Yb2Pd3Ir (R-3m)

This crystal was modelled from YbIr2 (Fd-3m) by replacing 75% of the Ir by Pd in an ordered pattern.

r2SCAN: meta-GGA DFT (VASP), gave the structure
HSE06: hybrid DFT (VASP), at the r2SCAN geometry
PBEsol: plane-wave DFT (ABINIT), relaxed for itself

Computing times, on virtual CPUs of a shared Intel Xeon server
Method | k-points | One run
r2SCAN (VASP) | 8×8×8 | not given
PBEsol (ABINIT) | 8×8×8 | 3.8 min on 16 CPUs
r2SCAN-L (VASP) | 8×8×8 | not given
HSE06 (VASP) | 6×6×6 | not given
One run is the wall time to compute the 6-atom cell from scratch, at fixed geometry with those k-points, plus any analysis of its bands, orbitals and charges, which differs between methods. HSE06 (VASP) takes its exact exchange from every second k-point along each axis.

r2SCAN: The 4f electrons are frozen in the core as in Yb2+, so there are no 4f levels or moments. HSE06: The 4f electrons are frozen in the core as in Yb2+, so there are no 4f levels or moments. r2SCAN (VASP): With the Yb_2 pseudopotential, volumes can be far from those in all-electron runs with the same functional: YbO's is 5% smaller and YbF2's over 10% smaller, while YbS's is 4% larger. PBEsol (VASP): With the Yb_2 pseudopotential, volumes can be far from those in all-electron runs with the same functional: YbO's is 5% smaller and YbF2's over 10% smaller, while YbS's is 4% larger. HSE06 tends to make a metal's bands too wide and its moments too large, so a GGA is often nearer to measurement. The density of states is a broadened average over interpolated bands, and can be 20% or more from the value at the Fermi level itself.

The crystal is trigonal (R-3m). Its primitive cell in POSCAR format:
Yb2Pd3Ir
1.0
0 3.7573 3.7573
3.7687 -0.0114 3.7687
3.7573 3.7573 0
Yb Pd Ir
2 3 1
Direct
0.7522 0.7434 0.7522
0.4978 0.5066 0.4978
0.125 0.125 0.125
0.625 0.125 0.125
0.125 0.125 0.625
0.125 0.625 0.125

At 0 K, the machine-learned potential SevenNet-l3i5 finds no imaginary vibration in a supercell of 48 atoms.

Formation energy (eV/atom): r2SCAN gives −0.849, PBEsol gives −0.626
Volume per atom (Å³): r2SCAN gives 17.76, PBEsol gives 17.84
Density of states within 0.4 eV of E_F (states/eV per atom): r2SCAN gives 0.46, HSE06 gives 0.29, PBEsol gives 5.20

It has no band gap in r2SCAN, and the states at the Fermi level are mainly Pd d and Ir d. It has none in HSE06 either. In VASP, PBEsol gives a formation energy of −0.768 eV/atom (while in ABINIT it gives −0.626 eV/atom), a volume per atom of 17.32 Å³ (while in ABINIT it gives 17.84 Å³) and a density of states within 0.4 eV of E_F of 0.50 states/eV per atom (while in ABINIT it gives 5.20 states/eV per atom).